Relaxed structures: CdZn3Sn2O8

In CdZn3Sn2O8, every Sn atom was replaced by Si, Ge or Pb. Each began in the structure of CdZn3Sn2O8, and the atoms and the lattice relaxed within its symmetry.

CdZn3Sn2O8 (R-3m), relaxed in PBEsol:
{"group": "R-3m", "cell": {"a": 6.213, "c": 15.177}, "sites": [["Cd", "3a", 0, 0, 0], ["O", "6c", 0, 0, 0.2471], ["O", "18h", 0.01, 0.505, 0.7594], ["Sn", "6c", 0, 0, 0.3787], ["Zn", "9d", 0, 0.5, 0.5]]}

CdZn3Si2O8 (R-3m), relaxed in PBEsol:
{"group": "R-3m", "cell": {"a": 5.898, "c": 14.207}, "sites": [["Cd", "3a", 0, 0, 0], ["O", "6c", 0, 0, 0.2595], ["O", "18h", 0.0287, 0.5143, 0.2473], ["Si", "6c", 0, 0, 0.3781], ["Zn", "9d", 0, 0.5, 0.5]]}

CdZn3Ge2O8 (R-3m), relaxed in PBEsol:
{"group": "R-3m", "cell": {"a": 6.022, "c": 14.567}, "sites": [["Cd", "3a", 0, 0, 0], ["Ge", "6c", 0, 0, 0.3784], ["O", "6c", 0, 0, 0.2541], ["O", "18h", 0.0128, 0.5064, 0.2445], ["Zn", "9d", 0, 0.5, 0.5]]}

CdZn3Pb2O8 (R-3m), relaxed in PBEsol:
{"group": "R-3m", "cell": {"a": 6.312, "c": 15.495}, "sites": [["Cd", "3a", 0, 0, 0], ["O", "6c", 0, 0, 0.2418], ["O", "18h", 0.0232, 0.5116, 0.7614], ["Pb", "6c", 0, 0, 0.3781], ["Zn", "9d", 0, 0.5, 0.5]]}

CdZn3Ge2O8 (R-3m), held on the lattice of CdZn3Sn2O8, relaxed in r2SCAN:
{"group": "R-3m", "cell": {"a": 6.215, "c": 15.2}, "sites": [["Cd", "3a", 0, 0, 0], ["Ge", "6c", 0, 0, 0.3795], ["O", "6c", 0, 0, 0.2587], ["O", "18h", 0.0156, 0.5078, 0.2451], ["Zn", "9d", 0, 0.5, 0.5]]}

CdZn3Ge2O8 (R-3m), held on the lattice of CdZn3Sn2O8, relaxed in PBEsol:
{"group": "R-3m", "cell": {"a": 6.213, "c": 15.176}, "sites": [["Cd", "3a", 0, 0, 0], ["Ge", "6c", 0, 0, 0.3794], ["O", "6c", 0, 0, 0.2576], ["O", "18h", 0.0138, 0.5069, 0.2448], ["Zn", "9d", 0, 0.5, 0.5]]}
